Crystal record: InSn3 (Fm-3m)

InSn3 was derived from In (Im-3m) by replacing 75% of the In by Sn in an ordered pattern.

VASP relaxed the cell in r2SCAN, with PBE PAW potentials (In_d, Sn_d), a 450 eV cutoff, Gaussian smearing of 0.1 eV. A copy was also relaxed with PBEsol (VASP), the machine-learned potential PET-MAD-S 1.6 and PBE (GPAW).

Computing times, on virtual CPUs of a shared server
Method | k-points | One run
r2SCAN (VASP) | 9×9×9 | not given
r2SCAN (GPAW) | 9×9×9 | 2.8 min on 2 CPUs
PBEsol (VASP) | 9×9×9 | not given
PBE (GPAW) | 9×9×9 | 65 s on 2 CPUs
PET-MAD-S 1.6 | n/a | under 1 s on 1 CPU
One run is the wall time to compute the 4-atom cell from scratch, at fixed geometry with those k-points, plus any analysis of its bands, orbitals and charges, which differs between methods.

A machine-learned potential finds that this structure, once disturbed, distorts and gains at least 10 meV per atom. The density of states is a broadened average over interpolated bands, and can be 20% or more from the value at the Fermi level itself. The orbitals' densities at the program's own Fermi level add up to more than the r2SCAN density of states. Two such values in three are over 10% too low, and some by half. A review of the runs doubts the volume per atom and formation energy from r2SCAN (VASP), PBEsol (VASP) and PBE (GPAW), as the k-mesh, or the interpolation on it, may be too coarse.

Formation energy (eV/atom): r2SCAN gives 0.199, PBEsol gives 0.014, PET-MAD-S 1.6 gives 0.180, PBE gives 0.071
Volume per atom (Å³): r2SCAN gives 27.25, PBEsol gives 26.35, PET-MAD-S 1.6 gives 26.56, PBE gives 27.79
Density of states within 0.4 eV of E_F (states/eV per atom): r2SCAN gives 0.56, PBEsol gives 0.57, PBE gives 0.58

It has no band gap in r2SCAN, and the states at the Fermi level are mainly Sn p.

At 0 K, PBEsol finds it unstable against strain. In r2SCAN it is unstable against its elements.

data_InSn3
_symmetry_space_group_name_H-M 'Fm-3m'
_symmetry_Int_Tables_number 225
_cell_length_a 7.583
_cell_length_b 7.583
_cell_length_c 7.583
_cell_angle_alpha 90
_cell_angle_beta 90
_cell_angle_gamma 90
loop_
_atom_site_label
_atom_site_fract_x
_atom_site_fract_y
_atom_site_fract_z
Sn1 0 0 0
Sn2 0.25 0.25 0.25
In1 0 0 0.5